MoAl2 (Cmmm)

The starting structure is that of TiAl2 (Cmmm), with Ti replaced by Mo.

How was it computed?
PBE: plane-wave DFT (VASP), gave the structure
SevenNet-l3i5: machine-learned potential, relaxed for itself

Computing times, on virtual CPUs of a shared server
Method | k-points | Work | Runs | Total CPU time
PBE (VASP) | 9×8×1 or 10×10×11 | 4 cells of 6 to 18 atoms, relaxed | 15 | 66 min
r2SCAN (VASP) | 9×8×1 or 10×10×11 | 4 cells of 6 to 18 atoms, fixed geometry | 4 | 1.7 h
SevenNet-l3i5 | n/a | 4 cells of 6 to 18 atoms, relaxed, some with phonons and elastic constants | 51 | 1.6 min
This crystal was computed as one of a series. A total includes any relaxation, mostly from another method's geometry, and further runs for band edges, spin states, other properties or references, whose cells and meshes can differ.

The density of states is a broadened average over interpolated bands, and can be 20% or more from the value at the Fermi level itself.

Where are the atoms?
Orthorhombic, Cmmm (No. 65), with a = 4.120 Å, b = 12.100 Å, c = 3.679 Å
Al 2b (0, 1/2, 0), 2d (0, 0, 1/2), 4j (0, 0.3211, 1/2)
Mo 4i (0, 0.1468, 0)

What does the calculation predict?
Formation energy (eV/atom): PBE gives −0.173, SevenNet-l3i5 gives −0.217
Volume per atom (Å³): PBE gives 15.29, SevenNet-l3i5 gives 15.25
Bulk modulus (GPa): SevenNet-l3i5 gives 139
Density of states at E_F (states/eV per atom): PBE gives 0.73

It has no band gap in PBE, and the states at the Fermi level are mainly Mo d. The force field EAM has no result, as it relaxes the parent to another structure.

What is known of its stability?
At 0 K, SevenNet-l3i5 finds a vibration that is very soft or unstable.